Tetragonal BaPbF4 from first principles

The starting structure is that of BaSnF4 (P4/nmm), with Sn replaced by Pb.

Method
PBE+D3(BJ): plane-wave DFT (VASP), gave the structure
HSE06@PBE: hybrid DFT (GPAW), at the PBE+D3(BJ) geometry
PET-MAD-S 1.6+D3(BJ): machine-learned potential, relaxed for itself

Computing times, on virtual CPUs of a shared server
Method | k-points | One run
PBE+D3(BJ) (VASP) | 6×6×3 | not given
r2SCAN+D3(BJ) (VASP) | 6×6×3 | not given
HSE06@PBE (GPAW) | 3×3×2 | 96 s on 4 CPUs
PET-MAD-S 1.6+D3(BJ) | n/a | under 1 s on 1 CPU
One run is the wall time to compute the 12-atom cell from scratch, at fixed geometry with those k-points, plus any analysis of its bands, orbitals and charges, which differs between methods.

A machine-learned potential finds that this structure, once disturbed, distorts and gains at least 34 meV per atom. The HSE06@PBE k-mesh misses a band edge, which was reached by a step of 0.58 eV along the PBE+D3(BJ) bands. Spin-orbit coupling is left out of the properties listed below, though the crystal holds Pb.

Structure
The crystal is tetragonal (P4/nmm). Its primitive cell in extended XYZ format, in Å:
12
Lattice="4.5966 0 0 0 4.5966 0 0 0 10.1122" pbc="T T T"
F 0 0 8.372
F 2.298 2.298 8.372
F 2.298 2.298 1.74
F 0 0 1.74
F 0 0 5.056
F 2.298 2.298 5.056
F 0 2.298 3.326
F 2.298 0 6.786
Ba 0 2.298 6.347
Ba 2.298 0 3.765
Pb 0 2.298 1.136
Pb 2.298 0 8.977

Properties
Property | PBE+D3(BJ) | HSE06@PBE | PET-MAD-S 1.6+D3(BJ)
Band gap (eV) | 4.15 | 5.33 | n/a
Formation energy (eV/atom) | −3.126 | n/a | −3.391
Volume per atom (Å³) | 17.80 | n/a | 17.32
Bulk modulus (GPa) | n/a | n/a | 30

In PBE+D3(BJ) the gap is direct; the valence edge is mainly F p and Pb s; the conduction edge is mainly Pb p and F p.

Stability
At 0 K, PET-MAD-S 1.6+D3(BJ) finds it unstable, with imaginary vibration in a supercell of 48 atoms (down to 45i cm⁻¹).